Relaxed structures: Mg3Zn2O5

One point defect at a time was put into Mg3Zn2O5: Mg vacancy (site 2 of 2); Zn vacancy. The perfect cell has 40 atoms. Its lattice was held, and the atoms relaxed.

Mg3Zn2O5 (R-3m), relaxed in PBEsol:
{"group": "R-3m", "cell": {"a": 3.0, "c": 36.532}, "sites": [["Mg", "3a", 0, 0, 0], ["Mg", "6c", 0, 0, 0.1999], ["O", "3b", 0, 0, 0.5], ["O", "6c", 0, 0, 0.1009], ["O", "6c", 0, 0, 0.3008], ["Zn", "6c", 0, 0, 0.4001]]}

A neutral Mg vacancy (site 2 of 2) in Mg3Zn2O5 (R-3m), 40-atom cell, spin-polarized, relaxed in PBEsol:
{"group": "R3m", "cell": {"a": 6.001, "c": 36.532}, "sites": [["Mg", "3a", 0, 0, 0.0003], ["Mg", "3a", 0, 0, 0.2016], ["Mg", "9b", 0.0029, 0.5015, 0.8009], ["Mg", "9b", 0.1675, 0.335, 0.3332], ["Mg", "9b", 0.1699, 0.3398, 0.5312], ["O", "3a", 0, 0, 0.1006], ["O", "3a", 0, 0, 0.3009], ["O", "3a", 0, 0, 0.4997], ["O", "3a", 0, 0, 0.6996], ["O", "3a", 0, 0, 0.8992], ["O", "9b", 0.0228, 0.5114, 0.098], ["O", "9b", 0.1671, 0.3342, 0.6344], ["O", "9b", 0.1675, 0.3349, 0.0324], ["O", "9b", 0.1679, 0.3358, 0.2333], ["O", "9b", 0.1749, 0.3499, 0.835], ["Zn", "3a", 0, 0, 0.3984], ["Zn", "3a", 0, 0, 0.5991], ["Zn", "9b", 0.0011, 0.5005, 0.5998], ["Zn", "9b", 0.0069, 0.5035, 0.4021]]}

A neutral Zn vacancy in Mg3Zn2O5 (R-3m), 40-atom cell, spin-polarized, relaxed in PBEsol:
{"group": "R3m", "cell": {"a": 6.001, "c": 36.532}, "sites": [["Mg", "3a", 0, 0, 0.3008], ["Mg", "3a", 0, 0, 0.4992], ["Mg", "3a", 0, 0, 0.699], ["Mg", "9b", 0.0057, 0.5029, 0.5022], ["Mg", "9b", 0.1668, 0.3336, 0.0329], ["Mg", "9b", 0.1694, 0.3388, 0.6316], ["O", "3a", 0, 0, 0.1989], ["O", "3a", 0, 0, 0.3993], ["O", "3a", 0, 0, 0.601], ["O", "3a", 0, 0, 0.8019], ["O", "3a", 0, 0, 0.9992], ["O", "9b", 0.0003, 0.5001, 0.3993], ["O", "9b", 0.002, 0.501, 0.8005], ["O", "9b", 0.0194, 0.5097, 0.1988], ["O", "9b", 0.1672, 0.3344, 0.3335], ["O", "9b", 0.1761, 0.3522, 0.9342], ["Zn", "3a", 0, 0, 0.1007], ["Zn", "9b", 0.1667, 0.3334, 0.2335], ["Zn", "9b", 0.167, 0.3341, 0.4334]]}
